Orthorhombic HfTi2SiO8 from first principles

HfTi2SiO8 was modelled from HfSn2SiO8 (Imm2; itself made from SnO2 by substitution) by replacing Sn by Ti.

How was it computed?
VASP relaxed the cell in r2SCAN, with PBE PAW potentials (O, Si, Ti_sv, Hf_pv), a 520 eV cutoff, Gaussian smearing of 0.02 eV. A copy was also relaxed with PBEsol (GPAW) and the machine-learned potential SevenNet-0+D3(BJ).

Computing times, on virtual CPUs of a shared Intel Xeon server
Method | k-points | One run
r2SCAN (VASP) | 5×5×5 | not given
r2SCAN (GPAW) | 5×5×5 | 13 min on 8 CPUs
PBEsol (GPAW) | 5×5×5 | 3.5 min on 2 CPUs
SevenNet-0+D3(BJ) | n/a | under 1 s on 1 CPU
One run is the wall time to compute the 12-atom cell from scratch, at fixed geometry with those k-points, plus any analysis of its bands, orbitals and charges, which differs between methods.

A machine-learned potential finds that this structure, once disturbed, distorts and gains at least 17 meV per atom.

What does the calculation predict?
Band gap (eV): r2SCAN gives 2.31, PBEsol gives 1.90
Formation energy (eV/atom): r2SCAN gives −3.306, PBEsol gives −3.033, SevenNet-0+D3(BJ) gives −3.081
Volume per atom (Å³): r2SCAN gives 10.25, PBEsol gives 10.29, SevenNet-0+D3(BJ) gives 10.30
Bulk modulus (GPa): SevenNet-0+D3(BJ) gives 220

In r2SCAN the gap is direct; the valence edge is mainly O p; the conduction edge is mainly Ti d.

What is known of its stability?
At 0 K, SevenNet-0+D3(BJ) finds no imaginary vibration at the zone centre.

Where are the atoms?
data_HfTi2SiO8
_symmetry_space_group_name_H-M 'Immm'
_symmetry_Int_Tables_number 71
_cell_length_a 5.943
_cell_length_b 6.355
_cell_length_c 6.511
_cell_angle_alpha 90
_cell_angle_beta 90
_cell_angle_gamma 90
loop_
_atom_site_label
_atom_site_fract_x
_atom_site_fract_y
_atom_site_fract_z
O1 0.217 0.1902 0
O2 0 0 0.2995
O3 0 0.5 0.1912
Si1 0 0 0
Ti1 0.248 0.5 0
Hf1 0.5 0 0